Crystal record: Mg4CdO5 (R-3m)

Mg4CdO5 was modelled from Mg4ZnO5 (R-3m; itself made from MgO by substitution) by replacing Zn by Cd.

PBE: plane-wave DFT, gave the structure
MACE-MPA-0: machine-learned potential, relaxed for itself
r2SCAN: meta-GGA DFT, at the PBE geometry

Computing times, on virtual CPUs of a shared Intel Xeon (Granite Rapids) server
Method | k-points | One run
PBE | 12×12×12 | 1.9 min on 1 CPU
r2SCAN | 12×12×12 | 2.9 min on 1 CPU
MACE-MPA-0 | n/a | under 1 s on 1 CPU
One run is the wall time to compute the 10-atom cell from scratch, at fixed geometry with those k-points, plus any analysis of its bands, orbitals and charges, which differs between methods.

Trigonal, R-3m (No. 166, hexagonal axes), with a = 3.072 Å, c = 38.182 Å
O 3a (0, 0, 0), 6c (0, 0, 0.3972), 6c (0, 0, 0.2069)
Mg 6c (0, 0, 0.3014), 6c (0, 0, 0.0959)
Cd 3b (0, 0, 1/2)

Mg has 6 O at 2.12 to 2.15 Å; Cd has 6 O at 2.35 Å.

Band gap (eV): PBE gives 2.34, r2SCAN gives 2.90
Formation energy (eV/atom): PBE gives −2.313, MACE-MPA-0 gives −2.466
Volume per atom (Å³): PBE gives 10.40, MACE-MPA-0 gives 10.41
Bulk modulus (GPa): MACE-MPA-0 gives 145
Harmonic-mean electron mass (m_e): PBE gives 0.392, r2SCAN gives 0.463

In PBE the gap is nearly direct; the valence edge is mainly O p; the conduction edge is mainly Cd s, O p and O s.

At 0 K, MACE-MPA-0 finds no imaginary vibration in a supercell of 40 atoms.